CdZnNb2S7 (C2)

This crystal was derived from CdZnV2S7 (C2; itself made from Cd2V2O7 by substitution) by replacing V by Nb.

How was it computed?
PBEsol: plane-wave DFT (VASP), gave the structure
HSEsol: hybrid DFT (VASP), at the PBEsol geometry

Computing times, on virtual CPUs of a shared server
Method | k-points | One run
PBEsol (VASP) | 4×4×4 | 5 min on 1 CPU
HSEsol (VASP) | 2×2×2 | 2.9 min on 8 CPUs
One run is the wall time to compute the 11-atom cell from scratch, at fixed geometry with those k-points, plus any analysis of its bands, orbitals and charges, which differs between methods.

An atom moved by 1.1 Å as the cell relaxed, so its bonds may not be those that it was built with. A machine-learned potential finds that this structure, once disturbed, distorts and gains at least 7 meV per atom. The formation energy's elemental references include the S8 molecule.

Where are the atoms?
data_CdZnNb2S7
_symmetry_space_group_name_H-M 'C2'
_symmetry_Int_Tables_number 5
_cell_length_a 7.466
_cell_length_b 10.772
_cell_length_c 6.408
_cell_angle_alpha 90
_cell_angle_beta 98.37
_cell_angle_gamma 90
loop_
_atom_site_label
_atom_site_fract_x
_atom_site_fract_y
_atom_site_fract_z
S1 0.3535 0.3163 0.1947
S2 0.2378 0.1417 0.6015
S3 0 0.1055 0
S4 0.0675 0.4812 0.7733
Nb1 0.2465 0.5019 0.1047
Zn1 0 0.7089 0.5
Cd1 0 0.3033 0.5

Nb has 5 S at 2.20 to 2.59 Å; Zn has 6 S at 2.27 to 3.01 Å; Cd has 4 S at 2.50 to 2.60 Å.

What does the calculation predict?
Property | Method and value
Band gap (eV) | PBEsol gives 0.64, HSEsol gives 1.31
Formation energy (eV/atom) | PBEsol gives −0.615
Volume per atom (Å³) | PBEsol gives 23.18
Harmonic-mean hole mass (m_e) | PBEsol gives 0.49

In PBEsol the gap is nearly direct; the valence edge is mainly S p; the conduction edge is mainly Nb d. The machine-learned potential SevenNet-0 has no result, as it relaxes the parent to another structure.